Relaxed structures: La2Zn2Al3

The amount of Y in La2Zn2Al3 was varied, by putting it in place of one La atom (12-fold site) in cells of 28 and 14 atoms. In each cell the atoms and the lattice relaxed.

La2Zn2Al3 (Cmcm), relaxed in PBEsol (VASP):
{"group": "Cmcm", "cell": {"a": 4.536, "b": 19.326, "c": 7.069}, "sites": [["Al", "4c", 0, 0.2217, 0.75], ["Al", "8f", 0, 0.439, 0.5707], ["La", "4c", 0, 0.0493, 0.75], ["La", "4c", 0, 0.1633, 0.25], ["Zn", "8f", 0, 0.3171, 0.068]]}

La2Zn2Al3 (Cmcm), relaxed in LDA (our DFT code):
{"group": "Cmcm", "cell": {"a": 4.5, "b": 19.154, "c": 6.97}, "sites": [["Al", "4c", 0, 0.2213, 0.75], ["Al", "8f", 0, 0.4386, 0.5701], ["La", "4c", 0, 0.0488, 0.75], ["La", "4c", 0, 0.1642, 0.25], ["Zn", "8f", 0, 0.3173, 0.0688]]}

La2Zn2Al3 (Cmcm), relaxed in r2SCAN+SOC (our DFT code):
{"group": "Cmcm", "cell": {"a": 4.583, "b": 19.513, "c": 7.179}, "sites": [["Al", "4c", 0, 0.2217, 0.75], ["Al", "8f", 0, 0.4398, 0.5728], ["La", "4c", 0, 0.0499, 0.75], ["La", "4c", 0, 0.1635, 0.25], ["Zn", "8f", 0, 0.3185, 0.0695]]}

La2Zn2Al3 (Cmcm), relaxed in HSEsol (our DFT code):
{"group": "Cmcm", "cell": {"a": 4.542, "b": 19.393, "c": 7.147}, "sites": [["Al", "4c", 0, 0.2222, 0.75], ["Al", "8f", 0, 0.4399, 0.5725], ["La", "4c", 0, 0.0501, 0.75], ["La", "4c", 0, 0.1627, 0.25], ["Zn", "8f", 0, 0.3177, 0.0684]]}

La2Zn2Al3 (Cmcm), relaxed in HSE06 (our DFT code):
{"group": "Cmcm", "cell": {"a": 4.581, "b": 19.554, "c": 7.221}, "sites": [["Al", "4c", 0, 0.2223, 0.75], ["Al", "8f", 0, 0.4403, 0.5733], ["La", "4c", 0, 0.05, 0.75], ["La", "4c", 0, 0.1623, 0.25], ["Zn", "8f", 0, 0.3179, 0.0678]]}

Y substituting for La (12-fold site) in La2Zn2Al3 (Cmcm), 12.5% Y, relaxed in r2SCAN (our DFT code):
28
Lattice="-4.5479 0.0015 7.1704 -4.5479 0.0015 -7.1704 -2.2708 -9.6984 0" pbc="T T T"
La -6.818 -6.549 -5.365
La -4.549 -0.983 -5.354
Al -4.545 -4.307 -5.334
Zn -6.872 -3.525 -4.077
Zn -4.538 -6.169 -3.083
Al -6.877 -1.182 -3.059
La -6.813 -8.749 -1.793
Al -6.854 -5.367 -1.793
La -4.552 -3.155 -1.793
Zn -4.538 -6.169 -0.502
Zn -9.102 -6.117 -0.495
Al -6.877 -1.182 -0.526
Al -2.216 -1.194 -0.525
Al -9.103 -8.522 0.512
Al -4.537 -8.542 0.523
Zn -6.872 -3.525 0.491
Zn -2.221 -3.536 0.485
Al -4.545 -4.307 1.748
La -6.818 -6.549 1.78
La -4.549 -0.983 1.768
Al -9.085 -8.541 3.062
Al -4.555 -8.523 3.073
Zn -6.768 -3.535 3.1
Zn -4.554 -6.119 4.08
Al -6.764 -1.192 4.11
La -6.823 -8.727 5.378
Al -6.789 -5.352 5.378
Y -4.544 -3.132 5.378

Y substituting for La (12-fold site) in La2Zn2Al3 (Cmcm), 12.5% Y, relaxed in PBEsol (VASP):
28
Lattice="-4.4974 0.001 7.0692 -4.4974 0.001 -7.0692 -2.2466 -9.6096 0" pbc="T T T"
La -6.744 -6.494 -5.288
La -4.498 -0.966 -5.269
Al -4.496 -4.268 -5.249
Zn -6.798 -3.516 -4.009
Zn -4.487 -6.093 -3.048
Al -6.808 -1.183 -3.03
La -6.736 -8.685 -1.767
Al -6.772 -5.323 -1.767
La -4.502 -3.118 -1.767
Zn -4.487 -6.093 -0.486
Zn -9.003 -6.038 -0.476
Al -6.808 -1.183 -0.505
Al -2.184 -1.195 -0.503
Al -4.485 -8.451 0.506
Al -9.005 -8.428 0.488
Zn -6.798 -3.516 0.475
Zn -2.196 -3.526 0.471
Al -4.496 -4.268 1.714
La -4.498 -0.966 1.735
La -6.744 -6.494 1.753
Al -8.982 -8.45 3.029
Al -4.507 -8.429 3.047
Zn -6.693 -3.525 3.063
Zn -4.506 -6.039 4.011
Al -6.682 -1.194 4.038
La -6.751 -8.652 5.302
Al -6.721 -5.304 5.302
Y -4.494 -3.107 5.302

Y substituting for La (12-fold site) in La2Zn2Al3 (Cmcm), 12.5% Y, relaxed in LDA (our DFT code):
28
Lattice="-4.4625 0.0011 6.9609 -4.4625 0.0011 -6.9609 -2.2289 -9.5264 0" pbc="T T T"
La -6.691 -6.423 -5.204
Al -4.461 -4.224 -5.171
La -4.463 -0.947 -5.17
Zn -6.743 -3.482 -3.953
Zn -4.45 -6.042 -2.997
Al -6.777 -1.181 -2.988
La -6.681 -8.632 -1.74
Al -6.719 -5.286 -1.74
La -4.468 -3.104 -1.74
Zn -8.935 -5.988 -0.476
Zn -4.45 -6.042 -0.483
Al -6.777 -1.181 -0.492
Al -2.146 -1.195 -0.49
Al -4.444 -8.369 0.495
Al -8.94 -8.345 0.473
Zn -6.743 -3.482 0.473
Zn -2.179 -3.494 0.468
La -6.691 -6.423 1.723
Al -4.461 -4.224 1.69
La -4.463 -0.947 1.69
Al -8.906 -8.368 2.986
Al -4.478 -8.346 3.008
Zn -6.642 -3.493 3.013
Zn -4.473 -5.989 3.957
Al -6.608 -1.194 3.97
La -6.701 -8.576 5.221
Al -6.668 -5.258 5.221
Y -4.457 -3.103 5.221

Y substituting for La (12-fold site) in La2Zn2Al3 (Cmcm), 12.5% Y, relaxed in r2SCAN+SOC (our DFT code):
28
Lattice="-4.5462 0.0013 7.1671 -4.5462 0.0013 -7.1671 -2.2703 -9.6994 0" pbc="T T T"
La -6.816 -6.549 -5.364
La -4.547 -0.986 -5.352
Al -4.544 -4.308 -5.332
Zn -6.869 -3.526 -4.074
Zn -4.538 -6.169 -3.082
Al -6.874 -1.183 -3.058
La -6.811 -8.747 -1.792
Al -6.851 -5.367 -1.792
La -4.55 -3.155 -1.792
Zn -4.538 -6.169 -0.501
Zn -9.098 -6.119 -0.494
Al -6.874 -1.183 -0.526
Al -2.216 -1.194 -0.524
Al -9.099 -8.523 0.511
Al -4.537 -8.543 0.523
Zn -6.869 -3.526 0.491
Zn -2.22 -3.537 0.485
Al -4.544 -4.308 1.749
La -6.816 -6.549 1.781
La -4.547 -0.986 1.768
Al -9.083 -8.541 3.061
Al -4.552 -8.525 3.072
Zn -6.766 -3.535 3.099
Zn -4.551 -6.12 4.078
Al -6.762 -1.192 4.108
La -6.821 -8.725 5.375
Al -6.787 -5.353 5.375
Y -4.543 -3.133 5.375

Y substituting for La (12-fold site) in La2Zn2Al3 (Cmcm), 12.5% Y, relaxed in HSEsol (our DFT code):
28
Lattice="-4.507 0.0012 7.137 -4.507 0.0012 -7.137 -2.2509 -9.6424 0" pbc="T T T"
La -6.758 -6.525 -5.344
Al -4.505 -4.292 -5.299
La -4.507 -0.983 -5.334
Zn -6.811 -3.518 -4.052
Zn -4.499 -6.124 -3.074
Al -6.808 -1.172 -3.047
Al -2.203 -1.182 -3.048
La -6.753 -8.691 -1.784
Al -6.789 -5.327 -1.784
La -4.511 -3.123 -1.784
Zn -9.019 -6.071 -0.485
Zn -4.499 -6.124 -0.494
Al -6.808 -1.172 -0.522
Al -2.203 -1.182 -0.52
Al -9.019 -8.476 0.508
Al -4.499 -8.495 0.52
Zn -6.811 -3.518 0.483
Zn -2.201 -3.527 0.478
Al -4.505 -4.292 1.731
La -6.758 -6.525 1.775
La -4.507 -0.983 1.766
Al -9.006 -8.494 3.049
Al -4.512 -8.477 3.06
Zn -6.708 -3.526 3.09
Zn -4.512 -6.073 4.053
La -6.762 -8.675 5.353
Al -6.732 -5.316 5.353
Y -4.504 -3.099 5.353

Y substituting for La (12-fold site) in La2Zn2Al3 (Cmcm), 12.5% Y, relaxed in HSE06 (our DFT code):
28
Lattice="-4.5453 0.0013 7.2105 -4.5453 0.0013 -7.2105 -2.27 -9.7246 0" pbc="T T T"
La -6.815 -6.588 -5.4
Al -4.543 -4.332 -5.355
La -4.545 -0.992 -5.392
Zn -6.87 -3.544 -4.088
Zn -4.539 -6.179 -3.111
Al -6.863 -1.174 -3.072
Al -2.225 -1.183 -3.074
La -6.811 -8.764 -1.803
Al -6.848 -5.369 -1.803
La -4.549 -3.144 -1.803
Zn -4.539 -6.179 -0.495
Zn -9.094 -6.129 -0.485
Al -6.863 -1.174 -0.533
Al -2.225 -1.183 -0.532
Al -9.094 -8.559 0.521
Al -4.538 -8.576 0.53
Zn -2.219 -3.552 0.479
Zn -6.87 -3.544 0.483
Al -4.543 -4.332 1.75
La -6.815 -6.588 1.795
La -4.545 -0.992 1.787
Al -9.084 -8.574 3.075
Al -4.549 -8.56 3.084
Zn -6.764 -3.551 3.127
Zn -4.549 -6.13 4.09
La -6.817 -8.749 5.408
Al -6.788 -5.358 5.408
Y -4.542 -3.113 5.408

Y substituting for La (12-fold site) in La2Zn2Al3 (Cmcm), 25% Y, relaxed in r2SCAN (our DFT code):
14
Lattice="4.5133 0 0 0 0 7.1571 2.2567 -9.6415 0" pbc="T T T"
Al 4.513 -8.487 0.513
Zn 2.257 -3.525 0.472
La 2.257 -6.53 1.789
Al 4.513 -4.286 1.789
La 4.513 -1.004 1.789
Al 4.513 -8.487 3.065
Zn 2.257 -3.525 3.106
Zn 4.513 -6.072 4.072
Al 2.257 -1.203 4.107
La 2.257 -8.693 5.368
Al 2.257 -5.297 5.368
Y 4.513 -3.107 5.368
Al 2.257 -1.203 6.629
Zn 4.513 -6.072 6.663

Y substituting for La (12-fold site) in La2Zn2Al3 (Cmcm), 25% Y, relaxed in PBEsol (VASP):
14
Lattice="4.4675 0.0001 0 0 0 7.0581 2.2336 -9.5561 0" pbc="T T T"
Al 4.467 -8.396 0.493
Zn 2.233 -3.513 0.46
La 2.234 -6.474 1.765
Al 4.467 -4.245 1.765
La 4.467 -0.984 1.765
Al 4.467 -8.396 3.036
Zn 2.233 -3.513 3.069
Zn 4.468 -6.001 4.007
Al 2.234 -1.203 4.037
La 2.233 -8.629 5.294
Al 2.234 -5.257 5.294
Y 4.467 -3.08 5.294
Zn 4.468 -6.001 6.58
Al 2.234 -1.203 6.55

Y substituting for La (12-fold site) in La2Zn2Al3 (Cmcm), 25% Y, relaxed in LDA (our DFT code):
14
Lattice="4.4311 0 0 0 0 6.9584 2.2155 -9.4656 0" pbc="T T T"
Al 4.431 -8.307 0.481
Zn 2.216 -3.478 0.457
La 2.216 -6.401 1.74
Al 4.431 -4.196 1.74
La 4.431 -0.964 1.74
Al 4.431 -8.307 2.998
Zn 2.216 -3.478 3.022
Zn 4.431 -5.945 3.958
Al 2.216 -1.201 3.976
La 2.216 -8.558 5.219
Al 2.216 -5.21 5.219
Y 4.431 -3.068 5.219
Zn 4.431 -5.945 6.48
Al 2.216 -1.201 6.461

Y substituting for La (12-fold site) in La2Zn2Al3 (Cmcm), 25% Y, relaxed in r2SCAN+SOC (our DFT code):
14
Lattice="4.5131 0 0 0 0 7.1545 2.2566 -9.6401 0" pbc="T T T"
Al 4.513 -8.485 0.513
Zn 2.257 -3.525 0.472
La 2.257 -6.53 1.789
Al 4.513 -4.285 1.789
La 4.513 -1.003 1.789
Al 4.513 -8.485 3.065
Zn 2.257 -3.525 3.105
Zn 4.513 -6.07 4.071
Al 2.257 -1.203 4.105
La 2.257 -8.692 5.366
Al 2.257 -5.297 5.366
Y 4.513 -3.106 5.366
Al 2.257 -1.203 6.627
Zn 4.513 -6.07 6.661

Y substituting for La (12-fold site) in La2Zn2Al3 (Cmcm), 25% Y, relaxed in HSEsol (our DFT code):
14
Lattice="4.4756 0 0 0 0 7.1292 2.2378 -9.5874 0" pbc="T T T"
Al 4.476 -8.442 0.511
Zn 2.238 -3.514 0.467
La 2.238 -6.505 1.782
Al 4.476 -4.271 1.782
La 4.476 -1.002 1.782
Al 4.476 -8.442 3.054
Zn 2.238 -3.514 3.097
Zn 4.476 -6.031 4.05
Al 2.238 -1.191 4.089
La 2.238 -8.641 5.347
Al 2.238 -5.262 5.347
Y 4.476 -3.075 5.347
Zn 4.476 -6.031 6.644
Al 2.238 -1.191 6.604

Y substituting for La (12-fold site) in La2Zn2Al3 (Cmcm), 25% Y, relaxed in HSE06 (our DFT code):
14
Lattice="4.5132 0 0 0 0 7.2014 2.2566 -9.668 0" pbc="T T T"
Al 4.513 -8.522 0.522
Zn 2.257 -3.539 0.467
La 2.257 -6.567 1.8
Al 4.513 -4.31 1.8
La 4.513 -1.011 1.8
Al 4.513 -8.522 3.078
Zn 2.257 -3.539 3.133
Zn 4.513 -6.087 4.087
Al 2.257 -1.193 4.137
La 2.257 -8.714 5.401
Al 2.257 -5.302 5.401
Y 4.513 -3.091 5.401
Zn 4.513 -6.087 6.715
Al 2.257 -1.193 6.666
